Relaxed structures: Ca2WMoO8

In Ca2WMoO8, one Ca atom in 4 (site 1 of 2) was replaced by Zn or Y. All runs used one cell of 24 atoms, in which the atoms and the lattice relaxed.

Ca2WMoO8 (C2), relaxed in PBE (Quantum ESPRESSO):
{"group": "C2", "cell": {"a": 7.485, "b": 11.533, "c": 5.292, "beta": 134.99}, "sites": [["Ca", "2a", 0, 0.5, 0], ["Ca", "2b", 0, 0.25, 0.5], ["Mo", "2a", 0, 0, 0], ["O", "4c", 0.1484, 0.665, 0.403], ["O", "4c", 0.1485, 0.0845, 0.9075], ["O", "4c", 0.2411, 0.9155, 0.3897], ["O", "4c", 0.2454, 0.835, 0.8939], ["W", "2b", 0, 0.75, 0.5]]}

Zn substituting for Ca (site 1 of 2) in Ca2WMoO8 (C2), 1 in 4, relaxed in PBE (Quantum ESPRESSO):
24
Lattice="-2.6183 2.6132 -5.7939 2.6183 -2.6132 -5.7939 -5.2324 -5.2214 0" pbc="T T T"
O -3.904 -4.414 -10.584
O -1.226 -0.898 -10.544
W -5.233 -2.609 -8.689
Ca -2.617 0.001 -8.685
O -4.41 -3.89 -7.723
O -0.774 -1.366 -7.717
O -3.4 -6.645 -6.667
O -1.83 -3.8 -6.667
O -3.416 -1.32 -6.74
O -1.819 1.323 -6.74
Ca -5.169 -5.24 -5.823
Ca -0.062 -5.205 -5.823
Mo -2.638 -2.565 -5.726
Mo -2.596 2.568 -5.726
O -3.944 -3.418 -4.79
O -1.391 -1.712 -4.75
O -3.881 -6.063 -3.884
O -1.349 -4.382 -3.884
O -3.968 -0.878 -3.833
O -1.266 0.881 -3.833
Zn -5.233 -2.609 -3.422
W -2.617 0.001 -2.954
O -3.439 -3.942 -1.929
O -1.842 -1.245 -1.923

Y substituting for Ca (site 1 of 2) in Ca2WMoO8 (C2), 1 in 4, spin-polarized, relaxed in PBE (Quantum ESPRESSO):
24
Lattice="-2.6349 2.6308 -5.6961 2.6349 -2.6308 -5.6961 -5.2726 -5.264 0" pbc="T T T"
O -3.913 -4.471 -10.411
O -1.242 -0.849 -10.434
Y -2.637 -5.263 -8.539
W -5.272 -2.633 -8.532
O -4.418 -3.967 -7.624
O -0.808 -1.37 -7.566
O -3.409 -6.554 -6.656
O -1.865 -3.973 -6.656
O -3.502 -1.373 -6.677
O -1.769 1.372 -6.677
Ca 0.003 -5.252 -5.696
Mo -7.876 -2.621 -5.695
Mo -2.668 -2.644 -5.695
Ca -0.004 -0.01 -5.696
O -3.996 -3.425 -4.715
O -1.394 -1.783 -4.738
O -3.892 -6.081 -3.832
O -1.382 -4.446 -3.832
O -3.98 -0.849 -3.761
O -1.291 0.848 -3.761
Ca -0.001 -2.631 -2.852
W -2.636 -0.001 -2.865
O -3.491 -3.929 -1.928
O -1.829 -1.262 -1.87
